Relaxed structures: Mo3ReS5Se3

Biaxial strain was applied to Mo3ReS5Se3 in the (0001) plane. Positive strain is tensile. The atoms and the rest of the lattice relaxed, so that the only stress is the imposed one.

Mo3ReS5Se3 (P3m1), -1.6% biaxial strain in the (0001) plane, spin-polarized, relaxed in PBE+D3(BJ):
{"group": "P3m1", "cell": {"a": 3.16, "c": 24.597}, "sites": [["Mo", "1a", 0, 0, 0.6234], ["Mo", "1c", "2/3", "1/3", 0.3699], ["Mo", "1c", "2/3", "1/3", 0.8764], ["Re", "1a", 0, 0, 0.1279], ["S", "1a", 0, 0, 0.3063], ["S", "1a", 0, 0, 0.4335], ["S", "1a", 0, 0, 0.8134], ["S", "1c", "2/3", "1/3", 0.0649], ["S", "1c", "2/3", "1/3", 0.1907], ["Se", "1a", 0, 0, 0.9468], ["Se", "1c", "2/3", "1/3", 0.5536], ["Se", "1c", "2/3", "1/3", 0.6933]]}

Mo3ReS5Se3 (P3m1), -0.8% biaxial strain in the (0001) plane, spin-polarized, relaxed in PBE+D3(BJ):
{"group": "P3m1", "cell": {"a": 3.185, "c": 24.511}, "sites": [["Mo", "1a", 0, 0, 0.6234], ["Mo", "1c", "2/3", "1/3", 0.3697], ["Mo", "1c", "2/3", "1/3", 0.8766], ["Re", "1a", 0, 0, 0.1279], ["S", "1a", 0, 0, 0.3063], ["S", "1a", 0, 0, 0.4332], ["S", "1a", 0, 0, 0.8137], ["S", "1c", "2/3", "1/3", 0.0656], ["S", "1c", "2/3", "1/3", 0.1901], ["Se", "1a", 0, 0, 0.9468], ["Se", "1c", "2/3", "1/3", 0.5537], ["Se", "1c", "2/3", "1/3", 0.6931]]}

Mo3ReS5Se3 (P3m1), +0.8% biaxial strain in the (0001) plane, spin-polarized, relaxed in PBE+D3(BJ):
{"group": "P3m1", "cell": {"a": 3.237, "c": 24.357}, "sites": [["Mo", "1a", 0, 0, 0.6234], ["Mo", "1c", "2/3", "1/3", 0.3696], ["Mo", "1c", "2/3", "1/3", 0.8767], ["Re", "1a", 0, 0, 0.1278], ["S", "1a", 0, 0, 0.3066], ["S", "1a", 0, 0, 0.4328], ["S", "1a", 0, 0, 0.8141], ["S", "1c", "2/3", "1/3", 0.0666], ["S", "1c", "2/3", "1/3", 0.1889], ["Se", "1a", 0, 0, 0.9465], ["Se", "1c", "2/3", "1/3", 0.5541], ["Se", "1c", "2/3", "1/3", 0.6928]]}

Mo3ReS5Se3 (P3m1), +1.6% biaxial strain in the (0001) plane, spin-polarized, relaxed in PBE+D3(BJ):
{"group": "P3m1", "cell": {"a": 3.262, "c": 24.292}, "sites": [["Mo", "1a", 0, 0, 0.6234], ["Mo", "1c", "2/3", "1/3", 0.3697], ["Mo", "1c", "2/3", "1/3", 0.8766], ["Re", "1a", 0, 0, 0.1278], ["S", "1a", 0, 0, 0.3068], ["S", "1a", 0, 0, 0.4326], ["S", "1a", 0, 0, 0.8142], ["S", "1c", "2/3", "1/3", 0.0673], ["S", "1c", "2/3", "1/3", 0.1883], ["Se", "1a", 0, 0, 0.9462], ["Se", "1c", "2/3", "1/3", 0.5543], ["Se", "1c", "2/3", "1/3", 0.6926]]}

Mo3ReS5Se3 (P3m1), +1.6% biaxial strain in the (0001) plane, other dimensions held, spin-polarized, relaxed in PBE+D3(BJ):
{"group": "P3m1", "cell": {"a": 3.262, "c": 24.428}, "sites": [["Mo", "1a", 0, 0, 0.6235], ["Mo", "1c", "2/3", "1/3", 0.3697], ["Mo", "1c", "2/3", "1/3", 0.8766], ["Re", "1a", 0, 0, 0.1278], ["S", "1a", 0, 0, 0.3072], ["S", "1a", 0, 0, 0.4323], ["S", "1a", 0, 0, 0.8145], ["S", "1c", "2/3", "1/3", 0.0676], ["S", "1c", "2/3", "1/3", 0.188], ["Se", "1a", 0, 0, 0.9459], ["Se", "1c", "2/3", "1/3", 0.5547], ["Se", "1c", "2/3", "1/3", 0.6923]]}
